Relaxed structures: Sn7ZnO8

In Sn7ZnO8, one Sn atom in 14 (site 2 of 5) was replaced by Al, Cu or Pb. All runs used one cell of 32 atoms, in which the atoms and the lattice relaxed.

Sn7ZnO8 (Amm2), relaxed in r2SCAN+D3(BJ):
{"group": "Amm2", "cell": {"a": 3.797, "b": 7.572, "c": 19.1}, "sites": [["O", "2a", 0, 0, 0.0009], ["O", "2a", 0, 0, 0.2514], ["O", "2a", 0, 0, 0.4946], ["O", "2a", 0, 0, 0.7462], ["O", "4e", 0.5, 0.2443, 0.4973], ["O", "4e", 0.5, 0.2488, 0.7495], ["Sn", "2b", 0.5, 0, 0.1901], ["Sn", "2b", 0.5, 0, 0.4359], ["Sn", "2b", 0.5, 0, 0.6866], ["Sn", "4d", 0, 0.2454, 0.5563], ["Sn", "4d", 0, 0.2464, 0.809], ["Zn", "2b", 0.5, 0, 0.9701]]}

Sn7ZnO8 (Amm2), relaxed in rVV10:
{"group": "Amm2", "cell": {"a": 3.905, "b": 7.744, "c": 19.627}, "sites": [["O", "2b", 0.5, 0, 0.251], ["O", "2b", 0.5, 0, 0.4941], ["O", "2b", 0.5, 0, 0.7472], ["O", "2b", 0.5, 0, 0.9994], ["O", "4d", 0, 0.2461, 0.497], ["O", "4d", 0, 0.2488, 0.7502], ["Sn", "2a", 0, 0, 0.1911], ["Sn", "2a", 0, 0, 0.4358], ["Sn", "2a", 0, 0, 0.6885], ["Sn", "4e", 0.5, 0.2453, 0.5552], ["Sn", "4e", 0.5, 0.247, 0.8089], ["Zn", "2a", 0, 0, 0.9704]]}

Sn7ZnO8 (Amm2), relaxed in r2SCAN+rVV10:
{"group": "Amm2", "cell": {"a": 3.793, "b": 7.571, "c": 19.028}, "sites": [["O", "2b", 0.5, 0, 0.0009], ["O", "2b", 0.5, 0, 0.2516], ["O", "2b", 0.5, 0, 0.4947], ["O", "2b", 0.5, 0, 0.7462], ["O", "4d", 0, 0.2444, 0.4972], ["O", "4d", 0, 0.2487, 0.7495], ["Sn", "2a", 0, 0, 0.19], ["Sn", "2a", 0, 0, 0.4357], ["Sn", "2a", 0, 0, 0.6863], ["Sn", "4e", 0.5, 0.2458, 0.5565], ["Sn", "4e", 0.5, 0.2462, 0.8093], ["Zn", "2a", 0, 0, 0.9694]]}

Al substituting for Sn (site 2 of 5) in Sn7ZnO8 (Amm2), 1 in 14, relaxed in r2SCAN+D3(BJ):
32
Lattice="0 7.7374 -0.2017 7.2521 0 0 3.6261 -3.6159 -9.3573" pbc="T T T"
O 9.065 -0.077 -9.445
O 7.346 2.032 -9.442
O 10.784 2.032 -9.442
O 9.065 4.101 -9.433
Sn 5.439 -1.855 -8.49
Sn 5.439 2.113 -8.335
Sn 9.065 2.291 -8.241
Sn 3.611 0.187 -5.868
Sn 7.268 0.187 -5.868
Sn 3.626 4.147 -5.846
Sn 7.252 4.147 -5.846
O 3.628 2.181 -4.812
O 7.25 2.181 -4.812
O 5.439 0.24 -4.686
O 3.636 -1.662 -4.61
O 7.242 -1.662 -4.61
O 1.813 0.235 -4.626
O 1.813 4.168 -4.602
O 5.439 4.153 -4.607
Sn 1.813 2.181 -3.561
Sn 5.439 2.17 -3.6
Sn 1.813 6.177 -3.561
Sn 5.439 6.202 -3.567
Sn 3.633 3.865 -1.291
Sn 7.245 3.865 -1.291
Zn 3.597 -0.319 -0.923
Zn 7.281 -0.319 -0.923
O 3.641 1.769 -0.422
O 7.237 1.769 -0.422
O 1.813 7.52 -0.197
Al 5.439 1.741 -0.086
O 1.813 3.799 -0.125

Al substituting for Sn (site 2 of 5) in Sn7ZnO8 (Amm2), 1 in 14, relaxed in rVV10:
32
Lattice="0 7.8501 -0.1552 7.568 0 0 3.784 -3.7329 -9.6681" pbc="T T T"
O 7.657 2.08 -9.773
O 11.263 2.08 -9.773
O 5.676 4.015 -9.773
O 9.46 -0.027 -9.694
Al 9.46 -1.851 -9.572
O 9.46 4.204 -9.512
Sn 5.676 -1.814 -8.701
Sn 5.676 2.104 -8.614
Sn 9.46 2.142 -8.514
Sn 3.764 0.099 -6.064
Sn 7.588 0.099 -6.064
Sn 3.786 4.095 -6.037
Sn 7.566 4.095 -6.037
O 3.78 2.1 -4.959
O 7.572 2.1 -4.959
O 5.676 0.135 -4.909
O 3.784 -1.787 -4.785
O 7.568 -1.787 -4.785
O 1.892 0.136 -4.835
O 1.892 4.105 -4.81
O 5.676 4.102 -4.803
Sn 1.892 2.095 -3.711
Sn 5.676 2.08 -3.745
Sn 1.892 6.126 -3.717
Sn 5.676 6.146 -3.728
Sn 3.794 3.966 -1.339
Sn 7.558 3.966 -1.339
Zn 3.79 -0.157 -0.718
Zn 7.562 -0.157 -0.718
O 3.873 1.881 -0.339
O 7.48 1.881 -0.339
O 1.892 3.894 -0.178

Al substituting for Sn (site 2 of 5) in Sn7ZnO8 (Amm2), 1 in 14, relaxed in r2SCAN+rVV10:
32
Lattice="0 7.6331 -0.1667 7.3477 0 0 3.6739 -3.6083 -9.3121" pbc="T T T"
O 7.415 1.988 -9.379
O 10.955 1.988 -9.379
O 9.185 4.014 -9.381
Al 9.185 -1.843 -9.334
Sn 5.511 -1.822 -8.385
Sn 5.511 2.067 -8.272
Sn 9.185 2.157 -8.212
Sn 3.657 0.136 -5.849
Sn 7.365 0.136 -5.849
Sn 3.668 4.038 -5.81
Sn 7.354 4.038 -5.81
O 3.675 2.095 -4.755
O 7.347 2.095 -4.755
O 5.511 0.187 -4.697
O 3.682 -1.69 -4.575
O 7.34 -1.69 -4.575
O 1.837 0.18 -4.634
O 5.511 4.039 -4.6
O 1.837 4.051 -4.579
Sn 5.511 2.081 -3.567
Sn 1.837 2.086 -3.523
Sn 1.837 6.037 -3.512
Sn 5.511 6.054 -3.528
Sn 3.666 3.829 -1.285
Sn 7.356 3.829 -1.285
Zn 3.646 -0.248 -0.89
Zn 7.375 -0.248 -0.89
O 3.71 1.803 -0.327
O 7.312 1.803 -0.327
O 1.837 7.479 -0.168
O 5.511 3.574 -0.091
O 1.837 3.759 -0.125

Cu substituting for Sn (site 2 of 5) in Sn7ZnO8 (Amm2), 1 in 14, spin-polarized, relaxed in r2SCAN+D3(BJ):
32
Lattice="0 7.5471 -0.0479 7.6182 0 0 3.8091 -3.7144 -9.5396" pbc="T T T"
O 3.817 1.878 -9.543
O 7.61 1.878 -9.543
O 5.714 3.806 -9.47
O 9.523 3.794 -9.536
Cu 9.523 -1.82 -9.335
Sn 5.714 -1.778 -8.448
Sn 5.714 1.882 -8.421
Sn 9.523 1.869 -8.442
Sn 3.794 0.019 -5.98
Sn 7.633 0.019 -5.98
Sn 3.801 3.826 -5.932
Sn 7.626 3.826 -5.932
O 5.714 0.034 -4.877
O 9.523 0.032 -4.823
O 3.807 1.92 -4.816
O 7.621 1.92 -4.816
O 1.905 3.826 -4.75
O 5.714 3.823 -4.781
O 3.806 -1.834 -4.729
O 7.621 -1.834 -4.729
Sn 1.905 1.909 -3.654
Sn 5.714 1.904 -3.685
Sn 5.714 5.74 -3.667
Sn 1.905 5.738 -3.641
Sn 3.784 3.798 -1.237
Sn 7.643 3.798 -1.237
Zn 3.8 -0.032 -0.467
Zn 7.627 -0.032 -0.467
O 5.714 3.78 -0.162
O 3.79 1.928 -0.098
O 7.637 1.928 -0.098
O 1.905 3.777 -0.104

Cu substituting for Sn (site 2 of 5) in Sn7ZnO8 (Amm2), 1 in 14, spin-polarized, relaxed in rVV10:
32
Lattice="0 7.7136 -0.0424 7.8335 0 0 3.9168 -3.8049 -9.7885" pbc="T T T"
O 3.924 1.927 -9.793
O 7.827 1.927 -9.793
O 9.792 3.88 -9.805
O 5.875 3.891 -9.742
Cu 9.792 -1.866 -9.574
Sn 5.875 -1.826 -8.675
Sn 5.875 1.918 -8.652
Sn 9.792 1.901 -8.673
Sn 3.906 0.017 -6.106
Sn 7.844 0.017 -6.106
Sn 3.911 3.902 -6.071
Sn 7.839 3.902 -6.071
O 5.875 0.029 -4.98
O 3.915 -1.88 -4.852
O 7.836 -1.88 -4.852
O 9.792 0.026 -4.946
O 3.914 1.957 -4.922
O 7.836 1.957 -4.922
O 1.958 3.904 -4.889
O 5.875 3.901 -4.908
Sn 1.958 1.948 -3.752
Sn 5.875 1.945 -3.774
Sn 5.875 5.855 -3.761
Sn 1.958 5.854 -3.745
Sn 3.893 3.881 -1.265
Sn 7.858 3.881 -1.265
Zn 3.908 -0.03 -0.476
Zn 7.843 -0.03 -0.476
O 5.875 3.857 -0.165
O 3.915 1.959 -0.088
O 7.835 1.959 -0.088
O 1.958 3.854 -0.108

Cu substituting for Sn (site 2 of 5) in Sn7ZnO8 (Amm2), 1 in 14, spin-polarized, relaxed in r2SCAN+rVV10:
32
Lattice="0 7.5458 -0.0465 7.6068 0 0 3.8034 -3.7153 -9.4999" pbc="T T T"
O 3.811 1.876 -9.504
O 7.599 1.876 -9.504
O 9.509 3.792 -9.496
O 5.705 3.803 -9.431
Cu 9.509 -1.822 -9.287
Sn 5.705 -1.782 -8.407
Sn 5.705 1.883 -8.381
Sn 9.509 1.871 -8.401
Sn 3.787 0.017 -5.962
Sn 7.623 0.017 -5.962
Sn 3.794 3.826 -5.911
Sn 7.616 3.826 -5.911
O 5.705 0.033 -4.859
O 9.509 0.031 -4.801
O 3.801 1.919 -4.798
O 7.61 1.919 -4.798
O 5.705 3.822 -4.758
O 3.8 -1.833 -4.707
O 7.61 -1.833 -4.707
O 1.902 3.825 -4.724
Sn 5.705 1.902 -3.665
Sn 1.902 1.907 -3.632
Sn 1.902 5.738 -3.617
Sn 5.705 5.74 -3.645
Sn 3.779 3.796 -1.234
Sn 7.631 3.796 -1.234
Zn 3.794 -0.033 -0.479
Zn 7.616 -0.033 -0.479
O 5.705 3.779 -0.156
O 3.783 1.927 -0.097
O 7.627 1.927 -0.097
O 1.902 3.776 -0.1

Pb substituting for Sn (site 2 of 5) in Sn7ZnO8 (Amm2), 1 in 14, relaxed in r2SCAN+D3(BJ):
32
Lattice="0 7.5876 -0.0149 7.6287 0 0 3.8144 -3.7754 -9.6059" pbc="T T T"
O 5.722 3.781 -9.58
Sn 5.722 -1.843 -8.574
Sn 9.536 1.87 -8.576
Sn 5.722 1.865 -8.543
Pb 9.536 -1.85 -8.429
Sn 3.819 0.019 -5.995
Sn 7.624 0.019 -5.995
Sn 3.816 3.811 -5.938
Sn 7.627 3.811 -5.938
O 5.722 0.019 -4.885
O 9.536 0.016 -4.863
O 3.815 -1.87 -4.789
O 7.628 -1.87 -4.789
O 3.817 1.907 -4.827
O 7.626 1.907 -4.827
O 1.907 3.814 -4.772
O 5.722 3.811 -4.795
Sn 1.907 1.893 -3.673
Sn 5.722 1.895 -3.678
Sn 1.907 5.737 -3.665
Sn 5.722 5.735 -3.675
Sn 3.809 3.793 -1.245
Sn 7.634 3.793 -1.245
Zn 3.81 -0.014 -0.563
Zn 7.633 -0.014 -0.563
O 5.722 3.837 -0.171
O 0.06 1.93 -0.118
O 3.754 1.93 -0.118
O 1.907 3.809 -0.124
O 0.022 5.634 -0.052
O 3.792 5.634 -0.052
O 5.722 7.512 -0.059

Pb substituting for Sn (site 2 of 5) in Sn7ZnO8 (Amm2), 1 in 14, relaxed in rVV10:
32
Lattice="0 7.7599 -0.0114 7.8379 0 0 3.9189 -3.8659 -9.8239" pbc="T T T"
O 5.878 3.867 -9.828
Sn 5.878 -1.892 -8.776
Sn 9.797 1.913 -8.778
Sn 5.878 1.907 -8.747
Pb 9.797 -1.895 -8.642
Sn 3.923 0.014 -6.105
Sn 7.834 0.014 -6.105
Sn 3.921 3.893 -6.062
Sn 7.835 3.893 -6.062
O 5.878 0.015 -4.976
O 9.797 0.011 -4.959
O 3.92 -1.917 -4.892
O 7.837 -1.917 -4.892
O 3.921 1.946 -4.922
O 7.835 1.946 -4.922
O 1.959 3.896 -4.892
O 5.878 3.893 -4.908
Sn 1.959 1.935 -3.756
Sn 5.878 1.936 -3.759
Sn 5.878 5.856 -3.756
Sn 1.959 5.857 -3.749
Sn 3.914 3.881 -1.271
Sn 7.843 3.881 -1.271
Zn 3.915 -0.012 -0.576
Zn 7.842 -0.012 -0.576
O 5.878 3.924 -0.167
O 0.056 1.961 -0.112
O 3.863 1.961 -0.112
O 1.959 3.895 -0.128
O 0.02 5.78 -0.056
O 3.899 5.78 -0.056
O 5.878 7.691 -0.078

Pb substituting for Sn (site 2 of 5) in Sn7ZnO8 (Amm2), 1 in 14, relaxed in r2SCAN+rVV10:
32
Lattice="0 7.5875 -0.0142 7.6165 0 0 3.8083 -3.776 -9.5632" pbc="T T T"
O 5.712 3.781 -9.538
Sn 5.712 -1.846 -8.53
Sn 5.712 1.867 -8.499
Sn 9.521 1.872 -8.532
Pb 9.521 -1.853 -8.385
Sn 3.813 0.019 -5.975
Sn 7.611 0.019 -5.975
Sn 3.811 3.81 -5.915
Sn 7.614 3.81 -5.915
O 5.712 0.019 -4.862
O 3.809 -1.87 -4.768
O 7.616 -1.87 -4.768
O 9.521 0.015 -4.842
O 3.811 1.906 -4.805
O 7.614 1.906 -4.805
O 5.712 3.81 -4.769
O 1.904 3.814 -4.747
Sn 5.712 1.893 -3.655
Sn 5.712 5.735 -3.652
Sn 1.904 1.891 -3.65
Sn 1.904 5.738 -3.642
Sn 3.803 3.793 -1.242
Sn 7.622 3.793 -1.242
Zn 3.804 -0.014 -0.573
Zn 7.621 -0.014 -0.573
O 5.712 3.837 -0.167
O 0.06 1.93 -0.118
O 3.748 1.93 -0.118
O 1.904 3.809 -0.12
O 0.022 5.635 -0.053
O 3.786 5.635 -0.053
O 5.712 7.512 -0.06
